Relaxed structures: SnSe2

In SnSe2, one Sn atom in 9 was replaced by Zn, Mo or Pd. All runs used one cell of 27 atoms, in which the atoms and the lattice relaxed.

Zn substituting for Sn in SnSe2 (P-3m1), 1 in 9, relaxed in r2SCAN+rVV10 (VASP):
{"group": "R-3m", "cell": {"a": 11.482, "c": 17.969}, "sites": [["Se", "18h", 0.1089, 0.2178, 0.9139], ["Se", "18h", 0.1101, 0.5551, 0.9125], ["Se", "18h", 0.1106, 0.2213, 0.5795], ["Sn", "6c", 0, 0, 0.3325], ["Sn", "18f", 0, 0.3308, 0], ["Zn", "3a", 0, 0, 0]]}

Zn substituting for Sn in SnSe2 (P-3m1), 1 in 9, relaxed in rev-vdW-DF2 (VASP):
{"group": "R-3m", "cell": {"a": 11.621, "c": 17.406}, "sites": [["Se", "18h", 0.1082, 0.2165, 0.9098], ["Se", "18h", 0.1093, 0.5546, 0.9082], ["Se", "18h", 0.1103, 0.2207, 0.576], ["Sn", "6c", 0, 0, 0.3313], ["Sn", "18f", 0, 0.3303, 0], ["Zn", "3a", 0, 0, 0]]}

Mo substituting for Sn in SnSe2 (P-3m1), 1 in 9, relaxed in r2SCAN+rVV10 (VASP):
{"group": "R-3m", "cell": {"a": 11.478, "c": 18.438}, "sites": [["Mo", "3a", 0, 0, 0], ["Se", "18h", 0.1043, 0.2086, 0.9185], ["Se", "18h", 0.1097, 0.5548, 0.9133], ["Se", "18h", 0.11, 0.2199, 0.5817], ["Sn", "6c", 0, 0, 0.3299], ["Sn", "18f", 0, 0.3333, 0]]}

Mo substituting for Sn in SnSe2 (P-3m1), 1 in 9, relaxed in rev-vdW-DF2 (VASP) (doubtful: it relaxed to a cell whose proportions differ from the given one's by over 8%):
{"group": "R-3m", "cell": {"a": 11.681, "c": 17.362}, "sites": [["Mo", "3a", 0, 0, 0], ["Se", "18h", 0.1025, 0.2049, 0.9141], ["Se", "18h", 0.1103, 0.2206, 0.2425], ["Se", "18h", 0.111, 0.222, 0.5728], ["Sn", "6c", 0, 0, 0.3341], ["Sn", "18f", 0, 0.3323, 0]]}

Pd substituting for Sn in SnSe2 (P-3m1), 1 in 9, relaxed in r2SCAN+rVV10 (VASP):
{"group": "R-3m", "cell": {"a": 11.427, "c": 18.606}, "sites": [["Pd", "3a", 0, 0, 0], ["Se", "18h", 0.1044, 0.2087, 0.9203], ["Se", "18h", 0.1105, 0.221, 0.5817], ["Se", "18h", 0.1111, 0.2221, 0.2477], ["Sn", "6c", 0, 0, 0.3333], ["Sn", "18f", 0, 0.3328, 0]]}

Pd substituting for Sn in SnSe2 (P-3m1), 1 in 9, relaxed in rev-vdW-DF2 (VASP):
{"group": "R-3m", "cell": {"a": 11.533, "c": 18.119}, "sites": [["Pd", "3a", 0, 0, 0], ["Se", "18h", 0.1038, 0.2076, 0.9174], ["Se", "18h", 0.1103, 0.2205, 0.5785], ["Se", "18h", 0.1109, 0.5554, 0.9105], ["Sn", "6c", 0, 0, 0.3326], ["Sn", "18f", 0, 0.3329, 0]]}
